Relaxed structures: ScPd5In2

In ScPd5In2, every Pd atom was replaced by Ni or Pt. Each began in the structure of ScPd5In2, and the atoms and the lattice relaxed within its symmetry.

ScPd5In2 (I4/mmm), relaxed in PBEsol (GPAW):
{"group": "I4/mmm", "cell": {"a": 4.147, "c": 15.098}, "sites": [["In", "4e", 0, 0, 0.2547], ["Pd", "2b", 0, 0, 0.5], ["Pd", "8g", 0, 0.5, 0.1252], ["Sc", "2a", 0, 0, 0]]}

ScNi5In2 (I4/mmm), relaxed in PBEsol (GPAW):
{"group": "I4/mmm", "cell": {"a": 4.018, "c": 13.496}, "sites": [["In", "4e", 0, 0, 0.2544], ["Ni", "2b", 0, 0, 0.5], ["Ni", "8g", 0, 0.5, 0.1192], ["Sc", "2a", 0, 0, 0]]}

ScPt5In2 (I4/mmm), relaxed in PBEsol (GPAW):
{"group": "I4/mmm", "cell": {"a": 4.102, "c": 15.567}, "sites": [["In", "4e", 0, 0, 0.2541], ["Pt", "2b", 0, 0, 0.5], ["Pt", "8g", 0, 0.5, 0.1245], ["Sc", "2a", 0, 0, 0]]}

ScNi5In2 (I4/mmm), held on the lattice of ScPd5In2, relaxed in r2SCAN (VASP):
{"group": "I4/mmm", "cell": {"a": 4.19, "c": 15.178}, "sites": [["In", "4e", 0, 0, 0.2627], ["Ni", "2b", 0, 0, 0.5], ["Ni", "8g", 0, 0.5, 0.1188], ["Sc", "2a", 0, 0, 0]]}

ScNi5In2 (I4/mmm), held on the lattice of ScPd5In2, relaxed in PBEsol (GPAW):
{"group": "I4/mmm", "cell": {"a": 4.147, "c": 15.097}, "sites": [["In", "4e", 0, 0, 0.261], ["Ni", "2b", 0, 0, 0.5], ["Ni", "8g", 0, 0.5, 0.1191], ["Sc", "2a", 0, 0, 0]]}
